Computed properties of NbRuSi (F-43m)

This crystal was modelled from VRuSi (F-43m; itself made from NiSi2 by substitution) by replacing V by Nb.

We optimised the atoms and lattice with plane-wave PBEsol, keeping the symmetry. For comparison we relaxed it with the machine-learned potential MACE-MPA-0.

Computing times, on virtual CPUs of a shared Intel Xeon (Granite Rapids) server
Method | k-points | One run
PBEsol | 11×11×11 | 15 s on 1 CPU
r2SCAN | 11×11×11 | 11 s on 1 CPU
MACE-MPA-0 | n/a | under 1 s on 1 CPU
One run is the wall time to compute the 3-atom cell from scratch, at fixed geometry with those k-points, plus any analysis of its bands, orbitals and charges, which differs between methods.

The plasma energy is the unscreened one, from the bands' slopes on the Fermi surface, which was sampled on a fine grid of its own, and not on the k-mesh. It is not the plasmon's energy, which is shifted by transitions between bands. Among metals that have been measured, Drude fits to optical data mostly come within 10% of such values for simple and noble metals. They are up to about 40% lower for transition metals and their compounds, and lower still for strongly correlated ones. The product ρλ of resistivity and mean free path follows from the Fermi surface alone, which was sampled on a fine grid of its own, and not on the k-mesh. It assumes one mean free path λ for all electrons, and gives neither ρ nor λ by itself. The smaller it is, the less resistivity a thin film's or wire's surfaces add. As a guide to real films it is rough: among metals that have been measured, fits to resistivity against thickness match it for some, and are larger for most, at times tenfold.

The crystal is cubic (F-43m). Its primitive cell in fractional coordinates:
a, b, c = 4.14, 4.14, 4.14 Å; α, β, γ = 60°, 60°, 60°
Si 0.75 0.75 0.75
Nb 0.25 0.25 0.25
Ru 0 0 0

Formation energy (eV/atom): PBEsol gives −0.327, MACE-MPA-0 gives −0.423
Volume per atom (Å³): PBEsol gives 16.73, MACE-MPA-0 gives 17.74
Drude plasma energy (mean over directions), in eV: PBEsol gives 4.88
Resistivity times mean free path, ρλ (mean over directions), in 10⁻¹⁶ Ω m²: PBEsol gives 7.57

It has no band gap in PBEsol, and the states at the Fermi level are mainly Nb d, Si p and Ru d.

At 0 K, PBEsol finds no imaginary vibration in a supercell of 81 atoms.